Mg2Cd2S3Se (Amm2)

The starting structure is that of CdS (F-43m), with 1/4 of the S replaced by Se and 1/2 of the Cd replaced by Mg in one ordered arrangement.

How was it computed?
VASP relaxed the cell in PBEsol, with PBE PAW potentials (Mg, S, Se, Cd), a 450 eV cutoff, Gaussian smearing of 0.02 eV. That geometry also served for the hybrid HSEsol (VASP). A copy was also relaxed with the machine-learned potential MACE-MPA-0 and rSCAN (VASP).

Computing times, on virtual CPUs of a shared Intel Xeon server
Method | k-points | One run
PBEsol (VASP) | 6×4×4 | 90 s on 1 CPU
rSCAN (VASP) | 6×4×4 | 2.5 min on 4 CPUs
HSEsol (VASP) | 4×2×2 | 2.8 min on 2 CPUs
MACE-MPA-0 | n/a | under 1 s on 1 CPU
One run is the wall time to compute the 8-atom cell from scratch, at fixed geometry with those k-points, plus any analysis of its bands, orbitals and charges, which differs between methods.

The formation energy's elemental references include the S8 molecule.

What does the calculation predict?
Property | PBEsol | HSEsol | MACE-MPA-0 | rSCAN
Band gap (eV) | 1.60 | 2.60 | n/a | 2.14
Formation energy (eV/atom) | −0.978 | n/a | −1.002 | −1.190
Volume per atom (Å³) | 24.45 | n/a | 25.65 | 24.75
Mean static permittivity | 8.2 | n/a | n/a | n/a
Bulk modulus (GPa) | 57 | n/a | 50 | n/a
Harmonic-mean electron mass (m_e) | 0.182 | n/a | n/a | 0.214

In PBEsol the gap is direct; the valence edge is mainly Se p; the conduction edge is mainly S s and Cd s.

What is known of its stability?
At 0 K, PBEsol finds no imaginary vibration at the zone centre.

Where are the atoms?
The crystal is orthorhombic, Amm2 (No. 38), with a = 4.119 Å, b = 8.253 Å, c = 11.509 Å. Its sites are Mg 4e (1/2, 0.242, 0.2534); S 4d (0, 0.251, 0.3691), 2b (1/2, 0, 0.1294); Se 2b (1/2, 0, 0.6321); Cd 2a (0, 0, 0.9996), 2a (0, 0, 0.4939). Mg has 3 S at 2.45 and 1 Se at 2.55 Å.